Relaxed structures: MnCoPdAu6

In MnCoPdAu6, every Pd atom was replaced by Li, Ni or Pt. Each began in the structure of MnCoPdAu6, and the atoms and the lattice relaxed within its symmetry.

MnCoPdAu6 (Cm), spin-polarized, relaxed in r2SCAN:
{"group": "Cm", "cell": {"a": 8.949, "b": 4.032, "c": 8.57, "beta": 107.25}, "sites": [["Au", "2a", 0.0005, 0, 0.3224], ["Au", "2a", 0.0031, 0, 0.6734], ["Au", "2a", 0.166, 0.5, 0.8957], ["Au", "2a", 0.1714, 0.5, 0.5565], ["Au", "2a", 0.3298, 0, 0.1091], ["Au", "2a", 0.3323, 0, 0.4412], ["Co", "2a", 0.1644, 0.5, 0.22], ["Mn", "2a", 0.3364, 0, 0.7834], ["Pd", "2a", 0.4962, 0.5, 0.9983]]}

MnCoPdAu6 (Cm), spin-polarized, relaxed in PBEsol:
{"group": "Cm", "cell": {"a": 8.904, "b": 3.968, "c": 8.446, "beta": 108.37}, "sites": [["Au", "2a", 0.0009, 0, 0.6733], ["Au", "2a", 0.1675, 0.5, 0.8945], ["Au", "2a", 0.1693, 0.5, 0.5558], ["Au", "2a", 0.3275, 0, 0.439], ["Au", "2a", 0.3335, 0, 0.1083], ["Au", "2a", 0.4974, 0.5, 0.3246], ["Co", "2a", 0.1659, 0.5, 0.2188], ["Mn", "2a", 0.3368, 0, 0.7831], ["Pd", "2a", 0.0013, 0, 0.0027]]}

MnCoLiAu6 (Cm), spin-polarized, relaxed in PBEsol:
{"group": "Cm", "cell": {"a": 8.519, "b": 4.061, "c": 8.294, "beta": 103.61}, "sites": [["Au", "2a", 0.0007, 0, 0.3123], ["Au", "2a", 0.1604, 0.5, 0.9042], ["Au", "2a", 0.1635, 0.5, 0.5553], ["Au", "2a", 0.3302, 0, 0.4369], ["Au", "2a", 0.3419, 0, 0.0991], ["Au", "2a", 0.4951, 0.5, 0.6849], ["Co", "2a", 0.1777, 0.5, 0.2285], ["Li", "2a", 0.0085, 0, 0.0072], ["Mn", "2a", 0.3221, 0, 0.7717]]}

MnCoNiAu6 (Cm), spin-polarized, relaxed in PBEsol:
{"group": "Cm", "cell": {"a": 8.683, "b": 3.959, "c": 8.344, "beta": 106.58}, "sites": [["Au", "2a", 0.0003, 0, 0.6822], ["Au", "2a", 0.1659, 0.5, 0.9002], ["Au", "2a", 0.1672, 0.5, 0.5557], ["Au", "2a", 0.33, 0, 0.4388], ["Au", "2a", 0.3355, 0, 0.1029], ["Au", "2a", 0.4983, 0.5, 0.3165], ["Co", "2a", 0.163, 0.5, 0.214], ["Mn", "2a", 0.3366, 0, 0.7847], ["Ni", "2a", 0.0031, 0, 0.005]]}

MnCoPtAu6 (Cm), spin-polarized, relaxed in PBEsol:
{"group": "Cm", "cell": {"a": 8.973, "b": 3.958, "c": 8.454, "beta": 108.84}, "sites": [["Au", "2a", 0.0013, 0, 0.6718], ["Au", "2a", 0.1687, 0.5, 0.8922], ["Au", "2a", 0.1699, 0.5, 0.5554], ["Au", "2a", 0.3268, 0, 0.4396], ["Au", "2a", 0.3325, 0, 0.1099], ["Au", "2a", 0.4969, 0.5, 0.3267], ["Co", "2a", 0.162, 0.5, 0.2154], ["Mn", "2a", 0.3402, 0, 0.7859], ["Pt", "2a", 0.0016, 0, 0.0031]]}
